Crystal record: SrPbTiSnS6 (F-43m)

SrPbTiSnS6 was derived from Ba2TiSnO6 (Fm-3m; itself made from BaTiO3 by substitution) by replacing Ba by Pb, then replacing 50% of the Pb by Sr in an ordered pattern, then replacing O by S.

PBE: plane-wave DFT (VASP), gave the structure
MACE-MPA-0: machine-learned potential, relaxed for itself

Computing times, on virtual CPUs of a shared server
Method | k-points | One run
PBE (VASP) | 6×6×6 | 1.7 min on 2 CPUs
r2SCAN (VASP) | 6×6×6 | 4.1 min on 2 CPUs
MACE-MPA-0 | n/a | under 1 s on 1 CPU
One run is the wall time to compute the 10-atom cell from scratch, at fixed geometry with those k-points, plus any analysis of its bands, orbitals and charges, which differs between methods.

A machine-learned potential finds that this structure, once disturbed, distorts and gains at least 194 meV per atom. The density of states is a broadened average over interpolated bands, and can be 20% or more from the value at the Fermi level itself. The formation energy's elemental references include the S8 molecule.

data_SrPbTiSnS6
_symmetry_space_group_name_H-M 'F-43m'
_symmetry_Int_Tables_number 216
_cell_length_a 9.803
_cell_length_b 9.803
_cell_length_c 9.803
_cell_angle_alpha 90
_cell_angle_beta 90
_cell_angle_gamma 90
loop_
_atom_site_label
_atom_site_fract_x
_atom_site_fract_y
_atom_site_fract_z
S1 0 0 0.2556
Ti1 0 0 0.5
Sn1 0 0 0
Sr1 0.25 0.25 0.75
Pb1 0.25 0.25 0.25

Method | Formation energy (eV/atom) | Volume per atom (Å³) | Density of states at E_F (states/eV per atom)
PBE | −0.745 | 23.55 | 0.28
MACE-MPA-0 | −0.760 | 23.27 | n/a

It has no band gap in PBE, and the states at the Fermi level are mainly S p.

At 0 K, MACE-MPA-0 finds it unstable, with imaginary vibration at the zone centre (down to 148i cm⁻¹).